Relaxed structures: Nb

Biaxial strain was applied to pure Nb in the (110) plane. Positive strain is tensile. The atoms and the rest of the lattice relaxed, so that the only stress is the imposed one.

Nb (Im-3m), relaxed in rev-vdW-DF2 (VASP):
{"group": "Im-3m", "cell": {"a": 3.305}, "sites": [["Nb", "2a", 0, 0, 0]]}

Nb (Im-3m), relaxed in r2SCAN+rVV10 (our DFT code):
{"group": "Im-3m", "cell": {"a": 3.296}, "sites": [["Nb", "2a", 0, 0, 0]]}

Nb (Im-3m), relaxed in HISS+SOC (our DFT code):
{"group": "Im-3m", "cell": {"a": 3.298}, "sites": [["Nb", "2a", 0, 0, 0]]}

Nb (Im-3m), -1.6% biaxial strain in the (110) plane, relaxed in r2SCAN (VASP):
{"group": "Fmmm", "cell": {"a": 3.249, "b": 4.594, "c": 4.785}, "sites": [["Nb", "4a", 0, 0, 0]]}

Nb (Im-3m), -1.6% biaxial strain in the (110) plane, relaxed in PBEsol (GPAW):
{"group": "Fmmm", "cell": {"a": 3.217, "b": 4.55, "c": 4.735}, "sites": [["Nb", "4a", 0, 0, 0]]}

Nb (Im-3m), -1.6% biaxial strain in the (110) plane, relaxed in rev-vdW-DF2 (VASP):
{"group": "Fmmm", "cell": {"a": 3.252, "b": 4.599, "c": 4.789}, "sites": [["Nb", "4a", 0, 0, 0]]}

Nb (Im-3m), -1.6% biaxial strain in the (110) plane, relaxed in r2SCAN+rVV10 (our DFT code):
{"group": "Fmmm", "cell": {"a": 3.243, "b": 4.586, "c": 4.775}, "sites": [["Nb", "4a", 0, 0, 0]]}

Nb (Im-3m), -1.6% biaxial strain in the (110) plane, relaxed in HISS+SOC (our DFT code):
{"group": "Fmmm", "cell": {"a": 3.246, "b": 4.59, "c": 4.762}, "sites": [["Nb", "4a", 0, 0, 0]]}

Nb (Im-3m), -1.6% biaxial strain in the (110) plane, relaxed in HSE06 (our DFT code):
{"group": "Fmmm", "cell": {"a": 3.244, "b": 4.587, "c": 4.775}, "sites": [["Nb", "4a", 0, 0, 0]]}

Nb (Im-3m), -1.6% biaxial strain in the (110) plane, relaxed in optB88-vdW (CP2K):
{"group": "Fmmm", "cell": {"a": 3.266, "b": 4.619, "c": 4.814}, "sites": [["Nb", "4a", 0, 0, 0]]}

Nb (Im-3m), -0.8% biaxial strain in the (110) plane, relaxed in r2SCAN (VASP):
{"group": "Fmmm", "cell": {"a": 3.275, "b": 4.632, "c": 4.727}, "sites": [["Nb", "4a", 0, 0, 0]]}

Nb (Im-3m), -0.8% biaxial strain in the (110) plane, relaxed in PBEsol (GPAW):
{"group": "Fmmm", "cell": {"a": 3.243, "b": 4.587, "c": 4.675}, "sites": [["Nb", "4a", 0, 0, 0]]}

Nb (Im-3m), -0.8% biaxial strain in the (110) plane, relaxed in rev-vdW-DF2 (VASP):
{"group": "Fmmm", "cell": {"a": 3.278, "b": 4.636, "c": 4.728}, "sites": [["Nb", "4a", 0, 0, 0]]}

Nb (Im-3m), -0.8% biaxial strain in the (110) plane, relaxed in r2SCAN+rVV10 (our DFT code):
{"group": "Fmmm", "cell": {"a": 3.269, "b": 4.623, "c": 4.714}, "sites": [["Nb", "4a", 0, 0, 0]]}

Nb (Im-3m), -0.8% biaxial strain in the (110) plane, relaxed in HISS+SOC (our DFT code):
{"group": "Fmmm", "cell": {"a": 3.272, "b": 4.627, "c": 4.718}, "sites": [["Nb", "4a", 0, 0, 0]]}

Nb (Im-3m), -0.8% biaxial strain in the (110) plane, relaxed in HSE06 (our DFT code):
{"group": "Fmmm", "cell": {"a": 3.27, "b": 4.625, "c": 4.718}, "sites": [["Nb", "4a", 0, 0, 0]]}

Nb (Im-3m), -0.8% biaxial strain in the (110) plane, relaxed in optB88-vdW (CP2K):
{"group": "Fmmm", "cell": {"a": 3.292, "b": 4.656, "c": 4.751}, "sites": [["Nb", "4a", 0, 0, 0]]}

Nb (Im-3m), +0.8% biaxial strain in the (110) plane, relaxed in r2SCAN (VASP):
{"group": "Fmmm", "cell": {"a": 3.328, "b": 4.618, "c": 4.706}, "sites": [["Nb", "4a", 0, 0, 0]]}

Nb (Im-3m), +0.8% biaxial strain in the (110) plane, relaxed in PBEsol (GPAW):
{"group": "Fmmm", "cell": {"a": 3.296, "b": 4.566, "c": 4.661}, "sites": [["Nb", "4a", 0, 0, 0]]}

Nb (Im-3m), +0.8% biaxial strain in the (110) plane, relaxed in rev-vdW-DF2 (VASP):
{"group": "Fmmm", "cell": {"a": 3.331, "b": 4.617, "c": 4.711}, "sites": [["Nb", "4a", 0, 0, 0]]}

Nb (Im-3m), +0.8% biaxial strain in the (110) plane, relaxed in r2SCAN+rVV10 (our DFT code):
{"group": "Fmmm", "cell": {"a": 3.322, "b": 4.61, "c": 4.698}, "sites": [["Nb", "4a", 0, 0, 0]]}

Nb (Im-3m), +0.8% biaxial strain in the (110) plane, relaxed in HISS+SOC (our DFT code):
{"group": "Fmmm", "cell": {"a": 3.325, "b": 4.613, "c": 4.702}, "sites": [["Nb", "4a", 0, 0, 0]]}

Nb (Im-3m), +0.8% biaxial strain in the (110) plane, relaxed in HSE06 (our DFT code):
{"group": "Fmmm", "cell": {"a": 3.323, "b": 4.59, "c": 4.699}, "sites": [["Nb", "4a", 0, 0, 0]]}

Nb (Im-3m), +0.8% biaxial strain in the (110) plane, relaxed in optB88-vdW (CP2K):
{"group": "Fmmm", "cell": {"a": 3.345, "b": 4.628, "c": 4.731}, "sites": [["Nb", "4a", 0, 0, 0]]}

Nb (Im-3m), +1.6% biaxial strain in the (110) plane, relaxed in r2SCAN (VASP):
{"group": "Fmmm", "cell": {"a": 3.354, "b": 4.549, "c": 4.744}, "sites": [["Nb", "4a", 0, 0, 0]]}

Nb (Im-3m), +1.6% biaxial strain in the (110) plane, relaxed in PBEsol (GPAW):
{"group": "Fmmm", "cell": {"a": 3.322, "b": 4.5, "c": 4.698}, "sites": [["Nb", "4a", 0, 0, 0]]}

Nb (Im-3m), +1.6% biaxial strain in the (110) plane, relaxed in rev-vdW-DF2 (VASP):
{"group": "Fmmm", "cell": {"a": 3.358, "b": 4.551, "c": 4.749}, "sites": [["Nb", "4a", 0, 0, 0]]}

Nb (Im-3m), +1.6% biaxial strain in the (110) plane, relaxed in r2SCAN+rVV10 (our DFT code):
{"group": "Fmmm", "cell": {"a": 3.348, "b": 4.542, "c": 4.735}, "sites": [["Nb", "4a", 0, 0, 0]]}

Nb (Im-3m), +1.6% biaxial strain in the (110) plane, relaxed in TM (VASP):
{"group": "Fmmm", "cell": {"a": 3.344, "b": 4.547, "c": 4.73}, "sites": [["Nb", "4a", 0, 0, 0]]}

Nb (Im-3m), +1.6% biaxial strain in the (110) plane, relaxed in HISS+SOC (our DFT code):
{"group": "Fmmm", "cell": {"a": 3.351, "b": 4.517, "c": 4.739}, "sites": [["Nb", "4a", 0, 0, 0]]}

Nb (Im-3m), +1.6% biaxial strain in the (110) plane, relaxed in HSE06 (our DFT code):
{"group": "Fmmm", "cell": {"a": 3.349, "b": 4.484, "c": 4.737}, "sites": [["Nb", "4a", 0, 0, 0]]}

Nb (Im-3m), +1.6% biaxial strain in the (110) plane, relaxed in optB88-vdW (CP2K):
{"group": "Fmmm", "cell": {"a": 3.372, "b": 4.555, "c": 4.769}, "sites": [["Nb", "4a", 0, 0, 0]]}

Nb (Im-3m), +1.6% biaxial strain in the (110) plane, other dimensions held, relaxed in r2SCAN (VASP):
{"group": "Fmmm", "cell": {"a": 3.354, "b": 4.669, "c": 4.744}, "sites": [["Nb", "4a", 0, 0, 0]]}

Nb (Im-3m), +1.6% biaxial strain in the (110) plane, other dimensions held, relaxed in PBEsol (GPAW):
{"group": "Fmmm", "cell": {"a": 3.322, "b": 4.624, "c": 4.698}, "sites": [["Nb", "4a", 0, 0, 0]]}

Nb (Im-3m), +1.6% biaxial strain in the (110) plane, other dimensions held, relaxed in rev-vdW-DF2 (VASP):
{"group": "Fmmm", "cell": {"a": 3.358, "b": 4.674, "c": 4.749}, "sites": [["Nb", "4a", 0, 0, 0]]}

Nb (Im-3m), +1.6% biaxial strain in the (110) plane, other dimensions held, relaxed in r2SCAN+rVV10 (our DFT code):
{"group": "Fmmm", "cell": {"a": 3.348, "b": 4.661, "c": 4.735}, "sites": [["Nb", "4a", 0, 0, 0]]}

Nb (Im-3m), +1.6% biaxial strain in the (110) plane, other dimensions held, relaxed in HISS+SOC (our DFT code):
{"group": "Fmmm", "cell": {"a": 3.351, "b": 4.665, "c": 4.739}, "sites": [["Nb", "4a", 0, 0, 0]]}

Nb (Im-3m), +1.6% biaxial strain in the (110) plane, other dimensions held, relaxed in HSE06 (our DFT code):
{"group": "Fmmm", "cell": {"a": 3.349, "b": 4.662, "c": 4.737}, "sites": [["Nb", "4a", 0, 0, 0]]}

Nb (Im-3m), +1.6% biaxial strain in the (110) plane, other dimensions held, relaxed in optB88-vdW (CP2K):
{"group": "Fmmm", "cell": {"a": 3.372, "b": 4.694, "c": 4.769}, "sites": [["Nb", "4a", 0, 0, 0]]}
